Relaxed structures: SnPt4Se10

One point defect at a time was put into SnPt4Se10: Se vacancy (site 4 of 5); Se-on-Pt antisite (site 2 of 2); Pt interstitial. The perfect cell has 45 atoms. Its lattice was held, and the atoms relaxed.

A neutral Se vacancy (site 4 of 5) in SnPt4Se10 (P-3m1), 45-atom cell, relaxed in r2SCAN+D3(BJ):
{"group": "P31m", "cell": {"a": 6.488, "c": 27.188}, "sites": [["Pt", "3c", 0, 0.3299, 0.2142], ["Pt", "3c", 0, 0.3333, 0.7863], ["Pt", "3c", 0, 0.3334, 0.5937], ["Pt", "3c", 0, 0.3343, 0.4016], ["Se", "1a", 0, 0, 0.0628], ["Se", "1a", 0, 0, 0.4482], ["Se", "1a", 0, 0, 0.641], ["Se", "1a", 0, 0, 0.834], ["Se", "2b", "1/3", "2/3", 0.0622], ["Se", "2b", "1/3", "2/3", 0.2614], ["Se", "2b", "1/3", "2/3", 0.4491], ["Se", "2b", "1/3", "2/3", 0.6411], ["Se", "2b", "1/3", "2/3", 0.834], ["Se", "3c", 0, 0.6667, 0.7392], ["Se", "3c", 0, 0.6668, 0.5463], ["Se", "3c", 0, 0.6672, 0.9444], ["Se", "3c", 0, 0.6696, 0.3539], ["Se", "3c", 0, 0.6754, 0.1693], ["Sn", "3c", 0, 0.3338, 0.0033]]}

A neutral Se vacancy (site 4 of 5) in SnPt4Se10 (P-3m1), 45-atom cell, relaxed in rVV10:
{"group": "P31m", "cell": {"a": 6.66, "c": 26.715}, "sites": [["Pt", "3c", 0, 0.3291, 0.2111], ["Pt", "3c", 0, 0.3333, 0.7884], ["Pt", "3c", 0, 0.3334, 0.5951], ["Pt", "3c", 0, 0.3345, 0.4018], ["Se", "1a", 0, 0, 0.0659], ["Se", "1a", 0, 0, 0.4499], ["Se", "1a", 0, 0, 0.6439], ["Se", "1a", 0, 0, 0.8376], ["Se", "2b", "1/3", "2/3", 0.0639], ["Se", "2b", "1/3", "2/3", 0.2599], ["Se", "2b", "1/3", "2/3", 0.4508], ["Se", "2b", "1/3", "2/3", 0.6441], ["Se", "2b", "1/3", "2/3", 0.8378], ["Se", "3c", 0, 0.6666, 0.5461], ["Se", "3c", 0, 0.6667, 0.7397], ["Se", "3c", 0, 0.6678, 0.9408], ["Se", "3c", 0, 0.6689, 0.3524], ["Se", "3c", 0, 0.6774, 0.1648], ["Sn", "3c", 0, 0.3343, 0.0025]]}

A neutral Se-on-Pt antisite (site 2 of 2) in SnPt4Se10 (P-3m1), 45-atom cell, relaxed in r2SCAN+D3(BJ):
{"group": "P31m", "cell": {"a": 6.488, "c": 27.188}, "sites": [["Pt", "1a", 0, 0, 0.2118], ["Pt", "1a", 0, 0, 0.5977], ["Pt", "1a", 0, 0, 0.7862], ["Pt", "2b", "1/3", "2/3", 0.2122], ["Pt", "2b", "1/3", "2/3", 0.4051], ["Pt", "2b", "1/3", "2/3", 0.5974], ["Pt", "2b", "1/3", "2/3", 0.7862], ["Se", "1a", 0, 0, 0.405], ["Se", "3c", 0, 0.3329, 0.55], ["Se", "3c", 0, 0.3333, 0.7391], ["Se", "3c", 0, 0.3335, 0.9403], ["Se", "3c", 0, 0.3336, 0.1646], ["Se", "3c", 0, 0.3492, 0.3542], ["Se", "3c", 0, 0.651, 0.456], ["Se", "3c", 0, 0.6666, 0.6446], ["Se", "3c", 0, 0.6667, 0.8337], ["Se", "3c", 0, 0.6669, 0.0581], ["Se", "3c", 0, 0.6672, 0.2593], ["Sn", "1a", 0, 0, 0.9991], ["Sn", "2b", "1/3", "2/3", 0.9992]]}

A neutral Se-on-Pt antisite (site 2 of 2) in SnPt4Se10 (P-3m1), 45-atom cell, relaxed in rVV10:
{"group": "P31m", "cell": {"a": 6.66, "c": 26.715}, "sites": [["Pt", "1a", 0, 0, 0.2099], ["Pt", "1a", 0, 0, 0.5985], ["Pt", "1a", 0, 0, 0.7884], ["Pt", "2b", "1/3", "2/3", 0.2102], ["Pt", "2b", "1/3", "2/3", 0.404], ["Pt", "2b", "1/3", "2/3", 0.598], ["Pt", "2b", "1/3", "2/3", 0.7884], ["Se", "1a", 0, 0, 0.4039], ["Se", "3c", 0, 0.3331, 0.549], ["Se", "3c", 0, 0.3332, 0.1612], ["Se", "3c", 0, 0.3335, 0.7399], ["Se", "3c", 0, 0.3337, 0.9377], ["Se", "3c", 0, 0.3501, 0.3514], ["Se", "3c", 0, 0.6492, 0.4567], ["Se", "3c", 0, 0.6667, 0.2591], ["Se", "3c", 0, 0.6667, 0.6468], ["Se", "3c", 0, 0.6668, 0.8375], ["Se", "3c", 0, 0.6669, 0.0608], ["Sn", "1a", 0, 0, 0.9991], ["Sn", "2b", "1/3", "2/3", 0.9994]]}

A neutral Pt interstitial in SnPt4Se10 (P-3m1), 45-atom cell, relaxed in r2SCAN+D3(BJ):
46
Lattice="5.6191 3.2442 0 0 6.4884 0 0 0 27.1877" pbc="T T T"
Sn 1.872 3.215 0.381
Sn 0.001 6.459 0.381
Sn 3.746 6.453 0.379
Se 0.002 2.133 1.98
Se 1.872 5.378 1.98
Se 3.746 8.621 1.953
Se 3.746 4.321 4.689
Se 1.874 7.566 4.69
Se 5.618 7.566 4.69
Pt 1.873 3.241 5.978
Pt 0 6.485 5.978
Pt 3.746 6.484 5.979
Se 3.746 8.648 7.249
Se 0 2.159 7.25
Se 1.873 5.404 7.25
Se 1.873 1.087 9.686
Se 0 4.331 9.686
Se 3.746 4.331 9.686
Pt 0 0.006 10.965
Pt 1.873 3.25 10.965
Pt 3.746 6.494 10.965
Se 0 2.169 12.243
Se 3.746 2.169 12.244
Se 1.873 5.413 12.243
Se 1.875 1.095 14.674
Se 3.746 4.336 14.674
Se 5.617 7.584 14.674
Pt 0.001 0.014 15.952
Pt 1.872 3.258 15.952
Pt 3.746 6.5 15.952
Se 0 2.176 17.231
Se 3.746 2.176 17.235
Se 1.873 5.42 17.231
Se 1.887 1.108 19.666
Se 3.746 4.327 19.667
Se 5.605 7.597 19.666
Pt 0.012 0.026 20.939
Pt 1.861 3.27 20.939
Pt 3.746 6.494 20.937
Se 3.746 2.18 22.187
Se 0 2.182 22.258
Se 1.873 5.427 22.258
Pt 3.746 8.614 24.496
Se 3.746 4.232 25.869
Se 1.93 7.575 25.869
Se 5.563 7.575 25.869

A neutral Pt interstitial in SnPt4Se10 (P-3m1), 45-atom cell, relaxed in rVV10:
46
Lattice="5.7679 3.3301 0 0 6.6602 0 0 0 26.7149" pbc="T T T"
Sn 1.91 3.318 0.459
Sn 0.012 6.649 0.459
Sn 3.845 6.624 0.457
Se 3.845 8.861 2.034
Se 0.001 2.202 2.114
Se 1.922 5.532 2.114
Se 3.845 4.431 4.533
Se 1.924 7.762 4.533
Se 5.767 7.762 4.533
Pt 1.922 3.322 5.833
Pt 0 6.652 5.833
Pt 3.845 6.652 5.833
Se 0 2.212 7.12
Se 1.922 5.542 7.12
Se 3.845 8.873 7.111
Se 1.923 1.111 9.453
Se -0.001 4.441 9.453
Se 3.845 4.44 9.453
Pt 0.001 0.002 10.745
Pt 1.922 3.332 10.745
Pt 3.845 6.66 10.745
Se 0 2.221 12.037
Se 3.845 2.221 12.036
Se 1.923 5.551 12.037
Se 1.926 1.122 14.373
Se 3.845 4.445 14.373
Se 5.764 7.782 14.373
Pt 0.003 0.012 15.665
Pt 1.92 3.342 15.665
Pt 3.845 6.667 15.665
Se 0 2.23 16.956
Se 3.845 2.23 16.962
Se 1.923 5.561 16.956
Se 1.939 1.138 19.29
Se 3.845 4.44 19.291
Se 5.751 7.798 19.29
Pt 0.02 0.03 20.578
Pt 1.903 3.361 20.578
Pt 3.845 6.657 20.577
Se 3.845 2.239 21.798
Se 0 2.239 21.923
Se 1.923 5.569 21.923
Pt 3.845 8.855 24.147
Se 3.845 4.385 25.395
Se 1.953 7.77 25.396
Se 5.737 7.77 25.396
